Relaxed structures: TiW2N3

In TiW2N3, every Ti atom was replaced by Zr or Ru. Each began in the structure of TiW2N3, and the atoms and the lattice relaxed within its symmetry.

TiW2N3 (Cm), relaxed in r2SCAN:
{"group": "Cm", "cell": {"a": 7.484, "b": 2.857, "c": 5.683, "beta": 101.91}, "sites": [["N", "2a", 0.0564, 0.5, 0.8905], ["N", "2a", 0.2196, 0, 0.5528], ["N", "2a", 0.3913, 0.5, 0.2228], ["Ti", "2a", 0.1669, 0, 0.1674], ["W", "2a", 0.3354, 0.5, 0.8352], ["W", "2a", 0.497, 0, 0.498]]}

TiW2N3 (Cm), relaxed in PBEsol:
{"group": "Cm", "cell": {"a": 7.448, "b": 2.844, "c": 5.656, "beta": 101.93}, "sites": [["N", "2a", 0.0566, 0.5, 0.8911], ["N", "2a", 0.2196, 0, 0.5525], ["N", "2a", 0.3912, 0.5, 0.2223], ["Ti", "2a", 0.1671, 0, 0.1672], ["W", "2a", 0.3353, 0.5, 0.8356], ["W", "2a", 0.4969, 0, 0.4979]]}

ZrW2N3 (Cm), relaxed in PBEsol:
{"group": "Cm", "cell": {"a": 7.629, "b": 2.909, "c": 5.865, "beta": 101.87}, "sites": [["N", "2a", 0.0515, 0.5, 0.8778], ["N", "2a", 0.2202, 0, 0.5585], ["N", "2a", 0.3956, 0.5, 0.234], ["W", "2a", 0.3348, 0.5, 0.8241], ["W", "2a", 0.4972, 0, 0.505], ["Zr", "2a", 0.1674, 0, 0.1672]]}

RuW2N3 (Cm), relaxed in PBEsol:
{"group": "Cm", "cell": {"a": 7.18, "b": 2.813, "c": 6.248, "beta": 93.84}, "sites": [["N", "2a", 0.2128, 0, 0.4297], ["N", "2a", 0.4617, 0.5, 0.7471], ["N", "2a", 0.4763, 0, 0.1728], ["Ru", "2a", 0.2399, 0, 0.7986], ["W", "2a", 0.0058, 0.5, 0.5054], ["W", "2a", 0.2702, 0.5, 0.1798]]}

RuW2N3 (Cm), held on the lattice of TiW2N3, relaxed in r2SCAN:
{"group": "Cm", "cell": {"a": 7.484, "b": 2.857, "c": 5.683, "beta": 101.91}, "sites": [["N", "2a", 0.0309, 0.5, 0.853], ["N", "2a", 0.2164, 0, 0.5755], ["N", "2a", 0.418, 0.5, 0.2182], ["Ru", "2a", 0.185, 0, 0.1855], ["W", "2a", 0.3272, 0.5, 0.8435], ["W", "2a", 0.489, 0, 0.4909]]}

RuW2N3 (Cm), held on the lattice of TiW2N3, relaxed in PBEsol:
{"group": "Cm", "cell": {"a": 7.448, "b": 2.844, "c": 5.656, "beta": 101.93}, "sites": [["N", "2a", 0.033, 0.5, 0.856], ["N", "2a", 0.2179, 0, 0.5747], ["N", "2a", 0.4154, 0.5, 0.219], ["Ru", "2a", 0.1818, 0, 0.1823], ["W", "2a", 0.328, 0.5, 0.8434], ["W", "2a", 0.4906, 0, 0.4913]]}
